Computed properties of Mo6SnGe (Pm-3)

This crystal was built from Mo3Ge (Pm-3n) by replacing 50% of the Ge by Sn in an ordered pattern.

VASP relaxed the cell in r2SCAN, with PBE PAW potentials (Ge_d, Mo_sv, Sn_d), a 500 eV cutoff, Gaussian smearing of 0.1 eV. A copy was also relaxed with PBEsol (VASP).

Computing times, on virtual CPUs of a shared Intel Xeon server
Method | k-points | One run
r2SCAN (VASP) | 8×8×8 | 2.1 min on 2 CPUs
PBEsol (VASP) | 8×8×8 | 2 min on 1 CPU
rMS-RPBEl (VASP) | 8×8×8 | 2.7 min on 2 CPUs
HSE06 (VASP) | 6×6×6 | 14 min on 16 CPUs
One run is the wall time to compute the 8-atom cell from scratch, at fixed geometry with those k-points, plus any analysis of its bands, orbitals and charges, which differs between methods. HSE06 (VASP) takes its exact exchange from every second k-point along each axis.

The thermal expansion is from quasi-harmonic theory to first order, for the perfect crystal. Against 74 measured crystals, r2SCAN's mean coefficient was typically 10% off, and one time in ten 30% or more. PBEsol's was no worse, at 9% and 21%. The phonons were computed in supercells, with k-meshes of their own and a smearing of 0.3 eV. The learned potential's expansion is only a rough guide: typically 10% off PBEsol's, and at times a third or more. A metal's electrons add a small part, which the learned potential leaves out. The heat capacity is that of harmonic phonons and any free electrons at the static lattice, with the work of expansion. Against 65 measured crystals, the heat capacity in r2SCAN or PBEsol was typically 1.5% off, and one time in ten 5% or more.

Method | Formation energy (eV/atom) | Volume per atom (Å³) | Mean linear thermal expansion coefficient at 300 K (10⁻⁶/K) | Heat capacity at constant pressure at 300 K (J/(K·mol of atoms))
r2SCAN | −0.032 | 15.85 | 6.52 | 23.8
PBEsol | −0.077 | 15.56 | 6.48 | 23.8

It has no band gap in r2SCAN, and the states at the Fermi level are mainly Mo d. It has none in HSE06 either.

At 0 K, r2SCAN finds no imaginary vibration at the zone centre. Its r2SCAN energy of mixing from Mo3Ge and Mo3Sn in the Pm-3n structure is +19 meV/atom.

The crystal is cubic (Pm-3). Its primitive cell in extended XYZ format, in Å:
8
Lattice="5.024 0 0 0 5.024 0 0 0 5.024" pbc="T T T"
Sn 0 0 0
Ge 2.512 2.512 2.512
Mo 1.289 0 2.512
Mo 3.735 0 2.512
Mo 2.512 3.735 0
Mo 2.512 1.289 0
Mo 0 2.512 3.735
Mo 0 2.512 1.289